Computed properties of Ca2HfSnO6 (Amm2)

This crystal was derived from Pb2TiSnO6 (Amm2; itself made from PbTiO3 by substitution) by replacing Pb by Ca, then replacing Ti by Hf.

Structure relaxed by PBE in the program Quantum ESPRESSO. Also run on that structure: the hybrid r2SCANh (VASP). Relaxed separately: the machine-learned potential MACE-MPA-0.

Computing times, on virtual CPUs of a shared server
Method | k-points | One run
PBE (Quantum ESPRESSO) | 7×4×4 | 3.2 min on 4 CPUs
LAK (VASP) | 7×4×4 | not given
r2SCANh (VASP) | 4×3×3 | not given
MACE-MPA-0 | n/a | under 1 s on 1 CPU
One run is the wall time to compute the 10-atom cell from scratch, at fixed geometry with those k-points, plus any analysis of its bands, orbitals and charges, which differs between methods.

The cell's proportions changed by 25% as it relaxed. A machine-learned potential finds that this structure, once disturbed, distorts and gains at least 129 meV per atom.

Property | PBE | r2SCANh | MACE-MPA-0
Band gap (eV) | 3.05 | 4.47 | n/a
Formation energy (eV/atom) | −2.686 | n/a | −2.859
Volume per atom (Å³) | 13.94 | n/a | 13.92

In PBE the gap is nearly direct; the valence edge is mainly O p.

At 0 K, MACE-MPA-0 finds it unstable, with imaginary vibration at the zone centre (down to 152i cm⁻¹).

The crystal is orthorhombic (Amm2). Its primitive cell in POSCAR format:
Ca2HfSnO6
1.0
4.0875 0 0
0 4.0758 4.1841
0 -4.0758 4.1841
O Hf Sn Ca
6 1 1 2
Direct
0 0.0074 0.0074
0.5 0.2571 0.7566
0.5 0.7364 0.7364
0 0.5132 0.5132
0.5 0.7566 0.2571
0.5 0.2381 0.2381
0.5 0.9745 0.9745
0.5 0.4784 0.4784
0 0.4219 0.9262
0 0.9262 0.4219

Ca has 4 O at 2.45 to 2.48 Å; Hf has 6 O at 1.99 to 2.21 Å; Sn has 6 O at 2.01 to 2.16 Å.